Relaxed structures: Hf2Nb4CN5

One point defect at a time was put into Hf2Nb4CN5: N vacancy (site 4 of 5); Nb vacancy (site 1 of 4); Nb vacancy (site 4 of 4). The perfect cell has 48 atoms. Its lattice was held, and the atoms relaxed.

A neutral N vacancy (site 4 of 5) in Hf2Nb4CN5 (P3m1), 48-atom cell, relaxed in r2SCAN:
{"group": "P3m1", "cell": {"a": 6.091, "c": 16.543}, "sites": [["C", "1a", 0, 0, 0.3305], ["C", "3d", 0.5002, 0.0004, 0.3301], ["Hf", "1b", "1/3", "2/3", 0.5844], ["Hf", "1c", "2/3", "1/3", 0.415], ["Hf", "3d", 0.1668, 0.3335, 0.4146], ["Hf", "3d", 0.3306, 0.1653, 0.5845], ["N", "1a", 0, 0, 0.1635], ["N", "1a", 0, 0, 0.5023], ["N", "1a", 0, 0, 0.6737], ["N", "1a", 0, 0, 0.9964], ["N", "3d", 0.0042, 0.5021, 0.9998], ["N", "3d", 0.5, 0.0001, 0.1638], ["N", "3d", 0.5006, 0.0011, 0.8337], ["N", "3d", 0.5006, 0.0012, 0.5022], ["N", "3d", 0.5023, 0.0047, 0.6697], ["Nb", "1b", "1/3", "2/3", 0.2521], ["Nb", "1b", "1/3", "2/3", 0.9156], ["Nb", "1c", "2/3", "1/3", 0.0823], ["Nb", "1c", "2/3", "1/3", 0.751], ["Nb", "3d", 0.1669, 0.3338, 0.0824], ["Nb", "3d", 0.1691, 0.3381, 0.7523], ["Nb", "3d", 0.3326, 0.1663, 0.2521], ["Nb", "3d", 0.3375, 0.1687, 0.9147]]}

A neutral N vacancy (site 4 of 5) in Hf2Nb4CN5 (P3m1), 48-atom cell, relaxed in PBEsol:
{"group": "P3m1", "cell": {"a": 6.062, "c": 16.375}, "sites": [["C", "1a", 0, 0, 0.3296], ["C", "3d", 0.5002, 0.0004, 0.3292], ["Hf", "1b", "1/3", "2/3", 0.5849], ["Hf", "1c", "2/3", "1/3", 0.4152], ["Hf", "3d", 0.1667, 0.3335, 0.4146], ["Hf", "3d", 0.3314, 0.1657, 0.5851], ["N", "1a", 0, 0, 0.1629], ["N", "1a", 0, 0, 0.5028], ["N", "1a", 0, 0, 0.6749], ["N", "1a", 0, 0, 0.9964], ["N", "3d", 0.0043, 0.5021, 0.9998], ["N", "3d", 0.5001, 0.0002, 0.1631], ["N", "3d", 0.5003, 0.0005, 0.5026], ["N", "3d", 0.5006, 0.0011, 0.8341], ["N", "3d", 0.5021, 0.0041, 0.6705], ["Nb", "1b", "1/3", "2/3", 0.2509], ["Nb", "1b", "1/3", "2/3", 0.9154], ["Nb", "1c", "2/3", "1/3", 0.0818], ["Nb", "1c", "2/3", "1/3", 0.7518], ["Nb", "3d", 0.1669, 0.3338, 0.0819], ["Nb", "3d", 0.1692, 0.3383, 0.7527], ["Nb", "3d", 0.333, 0.1665, 0.2509], ["Nb", "3d", 0.3374, 0.1687, 0.9152]]}

A neutral Nb vacancy (site 1 of 4) in Hf2Nb4CN5 (P3m1), 48-atom cell, relaxed in r2SCAN:
{"group": "P3m1", "cell": {"a": 6.091, "c": 16.543}, "sites": [["C", "1c", "2/3", "1/3", 0.3274], ["C", "3d", 0.17, 0.3401, 0.3301], ["Hf", "1a", 0, 0, 0.5809], ["Hf", "1b", "1/3", "2/3", 0.418], ["Hf", "3d", 0.3303, 0.1651, 0.4111], ["Hf", "3d", 0.5008, 0.0015, 0.5813], ["N", "1c", "2/3", "1/3", 0.0017], ["N", "1c", "2/3", "1/3", 0.1673], ["N", "1c", "2/3", "1/3", 0.5006], ["N", "1c", "2/3", "1/3", 0.669], ["N", "1c", "2/3", "1/3", 0.8344], ["N", "3d", 0.165, 0.33, 0.0004], ["N", "3d", 0.166, 0.332, 0.5011], ["N", "3d", 0.1667, 0.3334, 0.8341], ["N", "3d", 0.1669, 0.3339, 0.6693], ["N", "3d", 0.1748, 0.3497, 0.1622], ["Nb", "1a", 0, 0, 0.9182], ["Nb", "1b", "1/3", "2/3", 0.0822], ["Nb", "1b", "1/3", "2/3", 0.7503], ["Nb", "3d", 0.0141, 0.5071, 0.2533], ["Nb", "3d", 0.3311, 0.1655, 0.088], ["Nb", "3d", 0.3331, 0.1666, 0.7504], ["Nb", "3d", 0.5006, 0.0011, 0.9183]]}

A neutral Nb vacancy (site 1 of 4) in Hf2Nb4CN5 (P3m1), 48-atom cell, relaxed in PBEsol:
{"group": "P3m1", "cell": {"a": 6.062, "c": 16.375}, "sites": [["C", "1c", "2/3", "1/3", 0.3269], ["C", "3d", 0.1693, 0.3386, 0.3291], ["Hf", "1a", 0, 0, 0.5814], ["Hf", "1b", "1/3", "2/3", 0.4174], ["Hf", "3d", 0.3309, 0.1654, 0.4112], ["Hf", "3d", 0.5006, 0.0011, 0.5818], ["N", "1c", "2/3", "1/3", 0.0019], ["N", "1c", "2/3", "1/3", 0.1666], ["N", "1c", "2/3", "1/3", 0.5006], ["N", "1c", "2/3", "1/3", 0.6699], ["N", "1c", "2/3", "1/3", 0.8348], ["N", "3d", 0.1648, 0.3295, 0.0004], ["N", "3d", 0.1659, 0.3317, 0.5011], ["N", "3d", 0.1667, 0.3334, 0.8346], ["N", "3d", 0.1669, 0.3338, 0.6702], ["N", "3d", 0.1738, 0.3477, 0.1618], ["Nb", "1a", 0, 0, 0.9182], ["Nb", "1b", "1/3", "2/3", 0.0817], ["Nb", "1b", "1/3", "2/3", 0.7509], ["Nb", "3d", 0.0122, 0.5061, 0.2523], ["Nb", "3d", 0.3312, 0.1656, 0.0875], ["Nb", "3d", 0.3332, 0.1666, 0.7509], ["Nb", "3d", 0.5005, 0.0011, 0.9184]]}

A neutral Nb vacancy (site 4 of 4) in Hf2Nb4CN5 (P3m1), 48-atom cell, relaxed in r2SCAN:
{"group": "P3m1", "cell": {"a": 6.091, "c": 16.543}, "sites": [["C", "1b", "1/3", "2/3", 0.3313], ["C", "3d", 0.3335, 0.1668, 0.3308], ["Hf", "1a", 0, 0, 0.4159], ["Hf", "1c", "2/3", "1/3", 0.5826], ["Hf", "3d", 0.0001, 0.5001, 0.4156], ["Hf", "3d", 0.1648, 0.3295, 0.5886], ["N", "1b", "1/3", "2/3", 0.1636], ["N", "1b", "1/3", "2/3", 0.5042], ["N", "1b", "1/3", "2/3", 0.6721], ["N", "1b", "1/3", "2/3", 0.8304], ["N", "1b", "1/3", "2/3", 0.9973], ["N", "3d", 0.3296, 0.1648, 0.9984], ["N", "3d", 0.3304, 0.1652, 0.5031], ["N", "3d", 0.3334, 0.1667, 0.1638], ["N", "3d", 0.3456, 0.1728, 0.6696], ["N", "3d", 0.3512, 0.1756, 0.8346], ["Nb", "1a", 0, 0, 0.0823], ["Nb", "1c", "2/3", "1/3", 0.2525], ["Nb", "1c", "2/3", "1/3", 0.9174], ["Nb", "3d", 0.0011, 0.5005, 0.0823], ["Nb", "3d", 0.1655, 0.3309, 0.9118], ["Nb", "3d", 0.1666, 0.3332, 0.2526], ["Nb", "3d", 0.5074, 0.0147, 0.7485]]}

A neutral Nb vacancy (site 4 of 4) in Hf2Nb4CN5 (P3m1), 48-atom cell, relaxed in PBEsol:
{"group": "P3m1", "cell": {"a": 6.062, "c": 16.375}, "sites": [["C", "1b", "1/3", "2/3", 0.3305], ["C", "3d", 0.3336, 0.1668, 0.3299], ["Hf", "1a", 0, 0, 0.4159], ["Hf", "1c", "2/3", "1/3", 0.583], ["Hf", "3d", 0.0001, 0.5, 0.4157], ["Hf", "3d", 0.165, 0.3299, 0.5888], ["N", "1b", "1/3", "2/3", 0.1631], ["N", "1b", "1/3", "2/3", 0.5045], ["N", "1b", "1/3", "2/3", 0.6728], ["N", "1b", "1/3", "2/3", 0.8312], ["N", "1b", "1/3", "2/3", 0.9972], ["N", "3d", 0.3291, 0.1645, 0.9984], ["N", "3d", 0.3301, 0.1651, 0.5033], ["N", "3d", 0.3334, 0.1667, 0.1632], ["N", "3d", 0.3445, 0.1723, 0.6704], ["N", "3d", 0.3496, 0.1748, 0.8352], ["Nb", "1a", 0, 0, 0.082], ["Nb", "1c", "2/3", "1/3", 0.2515], ["Nb", "1c", "2/3", "1/3", 0.918], ["Nb", "3d", 0.001, 0.5005, 0.082], ["Nb", "3d", 0.1655, 0.3309, 0.9121], ["Nb", "3d", 0.1667, 0.3334, 0.2515], ["Nb", "3d", 0.5064, 0.0127, 0.7492]]}
